Computed properties of PtSeO4 (I-4)

PtSeO4 was built from PtSO4 (I-4) by replacing S by Se.

How was it computed?
The geometry is from r2SCAN (VASP, 520 eV cutoff) under symmetry constraints. Single-point runs followed with the hybrid HSE06 (VASP).

Computing times, on virtual CPUs of a shared Intel Xeon server
Method | k-points | One run
r2SCAN (VASP) | 8×8×8 | not given
mBJ (VASP) | 8×8×8 | not given
TASK (GPAW) | 8×8×8 | 3.8 min on 2 CPUs
B1WC (VASP) | 4×4×4 | not given
HSE06 (VASP) | 4×4×4 | not given
One run is the wall time to compute the 6-atom cell from scratch, at fixed geometry with those k-points, plus any analysis of its bands, orbitals and charges, which differs between methods.

Spin-orbit coupling is left out of the gap, though the crystal holds Pt. A mobility here is the drift mobility that phonons alone allow, with no impurities, defects or alloy disorder; a Hall mobility can be 0.6 to 2 times that. It is from the Boltzmann equation at the r2SCAN geometry, with bands fitted to a separate HSE06 run and spin–orbit coupling added. The phonons and couplings are PBEsol's, as the program for them takes no meta-GGA. The phonons are adjusted to match the speeds of sound and zone-centre vibrations of r2SCAN (VASP), and PBEsol's permittivity is lowered by a rule tuned to measured ones. In tests with r2SCAN the mobility was 0.7 to 1.2 times the highest measured one for the purest crystals (Si, Ge, GaAs and InP). Across 33 crystals this ratio was typically 1.3, as it was with PBEsol, and between 0.8 and 5 in four cases out of five. A change of under about 10% can be numerical.

Where are the atoms?
The crystal is tetragonal (I-4). Its primitive cell in extended XYZ format, in Å:
6
Lattice="-3.0843 3.0843 2.1288 3.0843 -3.0843 2.1288 3.0843 3.0843 -2.1288" pbc="T T T"
O 1.907 0.645 -0.046
O 2.439 -1.178 2.175
O 1.178 2.439 2.083
O 0.645 4.262 0.046
Se 0 3.084 1.064
Pt 0 0 0

What is known of its stability?
At 0 K, r2SCAN finds no imaginary vibration at the zone centre.

What does the calculation predict?
Method | Band gap (eV) | Formation energy (eV/atom) | Volume per atom (Å³) | Electron mobility at 300 K (mean over directions), in cm²/(V s)
r2SCAN | 1.66 | −0.451 | 13.50 | 114.6
HSE06 | 2.87 | n/a | n/a | n/a

In r2SCAN the gap is indirect; the valence edge is mainly Pt d. In VASP, PBEsol gives a band gap of 0.86 eV (while in Quantum ESPRESSO it gives 0.98 eV). The machine-learned potential MACE-MPA-0 disagrees on the volume per atom, giving 14.94 Å³.